Relaxed structures: HfZrO4

Films of HfZrO4 with (100) faces were cut to different thicknesses. Each has the bulk's composition, and bare surfaces. The in-plane lattice was held at the bulk's, and all atoms relaxed.

The (100) surface of HfZrO4 (I-4m2), 4.0 Å film, relaxed in PBEsol:
12
Lattice="3.991 0 0 0 10.5902 0 0 0 14.9955" pbc="T T F"
O 0 9.208 5.586
O 1.996 0.77 6.733
Zr 0 0.14 6.826
O 1.996 4.006 6.837
O 1.996 7.208 6.867
Hf 0 7.792 6.947
Hf 1.996 2.497 8.048
O 0 1.912 8.128
Zr 1.996 5.435 8.169
O 0 9.301 8.158
O 0 6.065 8.263
O 1.996 3.913 9.41

The (100) surface of HfZrO4 (I-4m2), 6.0 Å film, relaxed in PBEsol:
18
Lattice="3.991 0 0 0 10.5902 0 0 0 16.991" pbc="T T F"
O 0 5.735 6.08
O 1.996 7.514 6.205
O 1.996 3.369 6.529
Zr 1.996 5.273 6.51
Hf 0 7.88 6.632
O 0 9.81 6.836
Zr 0 0.269 8.496
O 1.996 0.77 8.496
O 0 2.379 8.496
Hf 1.996 2.836 8.496
O 1.996 5.115 8.496
O 0 7.431 8.496
O 0 9.81 10.155
Hf 0 7.88 10.359
O 1.996 3.369 10.462
Zr 1.996 5.273 10.481
O 1.996 7.514 10.786
O 0 5.735 10.911

The (100) surface of HfZrO4 (I-4m2), 8.0 Å film, relaxed in PBEsol:
24
Lattice="3.991 0 0 0 10.5902 0 0 0 18.9865" pbc="T T F"
O 0 5.777 6.375
O 1.996 7.483 6.387
O 1.996 3.349 6.469
O 0 9.873 6.46
Zr 1.996 5.268 6.695
Hf 0 7.946 6.697
Zr 0 0.009 8.297
O 1.996 0.538 8.347
Hf 1.996 2.65 8.331
O 0 2.151 8.362
O 1.996 4.848 8.602
O 0 8.354 8.584
O 1.996 3.059 10.402
O 0 10.143 10.384
O 0 5.833 10.64
O 1.996 7.446 10.624
Zr 1.996 5.304 10.689
Hf 0 7.945 10.656
Hf 1.996 2.651 12.29
Zr 0 10.564 12.292
O 1.996 4.578 12.527
O 0 8.644 12.518
O 1.996 0.481 12.612
O 0 2.188 12.599
